Relaxed structures: YNiCuZn

In YNiCuZn, every Cu atom was replaced by Mn, Ag or Au. Each began in the structure of YNiCuZn, and the atoms and the lattice relaxed within its symmetry.

YNiCuZn (R3m), relaxed in HISS (our DFT code):
{"group": "R3m", "cell": {"a": 4.224, "c": 13.254}, "sites": [["Cu", "3a", 0, 0, 0.2054], ["Ni", "3a", 0, 0, 0.7959], ["Y", "3a", 0, 0, 0.9998], ["Zn", "3a", 0, 0, 0.4916]]}

YNiCuZn (R3m), relaxed in vdW-DF-C09 (SIESTA):
{"group": "R3m", "cell": {"a": 4.143, "c": 13.175}, "sites": [["Cu", "3a", 0, 0, 0.7933], ["Ni", "3a", 0, 0, 0.2071], ["Y", "3a", 0, 0, 0.0005], ["Zn", "3a", 0, 0, 0.5064]]}

YNiMnZn (R3m), spin-polarized, relaxed in PBEsol (our DFT code):
{"group": "R3m", "cell": {"a": 4.147, "c": 13.826}, "sites": [["Mn", "3a", 0, 0, 0.8007], ["Ni", "3a", 0, 0, 0.1941], ["Y", "3a", 0, 0, 0.9978], ["Zn", "3a", 0, 0, 0.5147]]}

YNiMnZn (R3m), spin-polarized, relaxed in HSE06 (our DFT code):
{"group": "R3m", "cell": {"a": 4.323, "c": 13.72}, "sites": [["Mn", "3a", 0, 0, 0.7915], ["Ni", "3a", 0, 0, 0.1981], ["Y", "3a", 0, 0, 0.9967], ["Zn", "3a", 0, 0, 0.5209]]}

YNiMnZn (R3m), spin-polarized, relaxed in vdW-DF-C09 (SIESTA):
{"group": "R3m", "cell": {"a": 4.155, "c": 13.644}, "sites": [["Mn", "3a", 0, 0, 0.2008], ["Ni", "3a", 0, 0, 0.8022], ["Y", "3a", 0, 0, 0.0013], ["Zn", "3a", 0, 0, 0.4884]]}

YNiAgZn (R3m), relaxed in PBEsol (our DFT code):
{"group": "R3m", "cell": {"a": 4.275, "c": 13.493}, "sites": [["Ag", "3a", 0, 0, 0.7833], ["Ni", "3a", 0, 0, 0.2052], ["Y", "3a", 0, 0, 0.996], ["Zn", "3a", 0, 0, 0.5227]]}

YNiAgZn (R3m), relaxed in HSE06 (our DFT code):
{"group": "R3m", "cell": {"a": 4.368, "c": 13.457}, "sites": [["Ag", "3a", 0, 0, 0.217], ["Ni", "3a", 0, 0, 0.7938], ["Y", "3a", 0, 0, 0.0029], ["Zn", "3a", 0, 0, 0.479]]}

YNiAgZn (R3m), relaxed in vdW-DF-C09 (SIESTA):
{"group": "R3m", "cell": {"a": 4.315, "c": 13.141}, "sites": [["Ag", "3a", 0, 0, 0.7784], ["Ni", "3a", 0, 0, 0.2094], ["Y", "3a", 0, 0, 0.9964], ["Zn", "3a", 0, 0, 0.5231]]}

YNiAuZn (R3m), relaxed in PBEsol (our DFT code):
{"group": "R3m", "cell": {"a": 4.263, "c": 13.595}, "sites": [["Au", "3a", 0, 0, 0.7845], ["Ni", "3a", 0, 0, 0.2039], ["Y", "3a", 0, 0, 0.9974], ["Zn", "3a", 0, 0, 0.5215]]}

YNiAuZn (R3m), relaxed in HISS (our DFT code):
{"group": "R3m", "cell": {"a": 4.347, "c": 13.477}, "sites": [["Au", "3a", 0, 0, 0.7854], ["Ni", "3a", 0, 0, 0.2051], ["Y", "3a", 0, 0, 0.9994], ["Zn", "3a", 0, 0, 0.5174]]}

YNiAuZn (R3m), relaxed in HSE06 (our DFT code):
{"group": "R3m", "cell": {"a": 4.35, "c": 13.51}, "sites": [["Au", "3a", 0, 0, 0.7848], ["Ni", "3a", 0, 0, 0.2052], ["Y", "3a", 0, 0, 0.999], ["Zn", "3a", 0, 0, 0.5184]]}

YNiAuZn (R3m), relaxed in vdW-DF-C09 (SIESTA):
{"group": "R3m", "cell": {"a": 4.306, "c": 13.207}, "sites": [["Au", "3a", 0, 0, 0.2212], ["Ni", "3a", 0, 0, 0.7919], ["Y", "3a", 0, 0, 0.0028], ["Zn", "3a", 0, 0, 0.4768]]}

YNiAuZn (R3m), held on the lattice of YNiCuZn, relaxed in r2SCAN (our DFT code):
{"group": "R3m", "cell": {"a": 4.154, "c": 13.54}, "sites": [["Au", "3a", 0, 0, 0.7823], ["Ni", "3a", 0, 0, 0.2054], ["Y", "3a", 0, 0, 0.9959], ["Zn", "3a", 0, 0, 0.5237]]}

YNiAuZn (R3m), held on the lattice of YNiCuZn, relaxed in PBEsol (our DFT code):
{"group": "R3m", "cell": {"a": 4.135, "c": 13.322}, "sites": [["Au", "3a", 0, 0, 0.7812], ["Ni", "3a", 0, 0, 0.2069], ["Y", "3a", 0, 0, 0.9961], ["Zn", "3a", 0, 0, 0.5232]]}

YNiAuZn (R3m), held on the lattice of YNiCuZn, relaxed in HSE06 (our DFT code):
{"group": "R3m", "cell": {"a": 4.225, "c": 13.295}, "sites": [["Au", "3a", 0, 0, 0.7818], ["Ni", "3a", 0, 0, 0.2077], ["Y", "3a", 0, 0, 0.9975], ["Zn", "3a", 0, 0, 0.5203]]}

YNiAuZn (R3m), held on the lattice of YNiCuZn, relaxed in vdW-DF-C09 (SIESTA):
{"group": "R3m", "cell": {"a": 4.143, "c": 13.174}, "sites": [["Au", "3a", 0, 0, 0.7773], ["Ni", "3a", 0, 0, 0.2097], ["Y", "3a", 0, 0, 0.9958], ["Zn", "3a", 0, 0, 0.5244]]}
